Crystal record: NiCoCu2In2 (P-6m2)

NiCoCu2In2 was built from NiAgCu2In2 (P-6m2; itself made from Cu2In by substitution) by replacing Ag by Co.

PBE: plane-wave DFT (VASP), gave the structure
PET-OMat-S: machine-learned potential, relaxed for itself

Computing times, on virtual CPUs of a shared server
Method | k-points | One run
PBE (VASP) | 10×10×7 | 3.9 min on 2 CPUs
PET-OMat-S | n/a | under 1 s on 1 CPU
One run is the wall time to compute the 6-atom cell from scratch, at fixed geometry with those k-points, plus any analysis of its bands, orbitals and charges, which differs between methods.

A machine-learned potential finds that this structure, once disturbed, distorts and gains at least 33 meV per atom. The density of states is a broadened average over interpolated bands, and can be 20% or more from the value at the Fermi level itself. The spins were started parallel, and another order may lie lower.

The crystal is hexagonal, P-6m2 (No. 187), with a = 4.406 Å, c = 5.258 Å. Its sites are Ni 1d (1/3, 2/3, 1/2); Cu 2g (0, 0, 0.248); Co 1e (2/3, 1/3, 0); In 1f (2/3, 1/3, 1/2), 1c (1/3, 2/3, 0).

At 0 K, PET-OMat-S finds it unstable, with imaginary vibration at the zone centre (down to 49i cm⁻¹). In PBE it is unstable against its elements.

Property | PBE | PET-OMat-S
Formation energy (eV/atom) | 0.108 | 0.099
Spin moment per atom (μB) | 0.12 | n/a
Volume per atom (Å³) | 14.74 | 14.60
Bulk modulus (GPa) | n/a | 118
Density of states at E_F (states/eV per atom) | 0.71 | n/a

It has no band gap in PBE.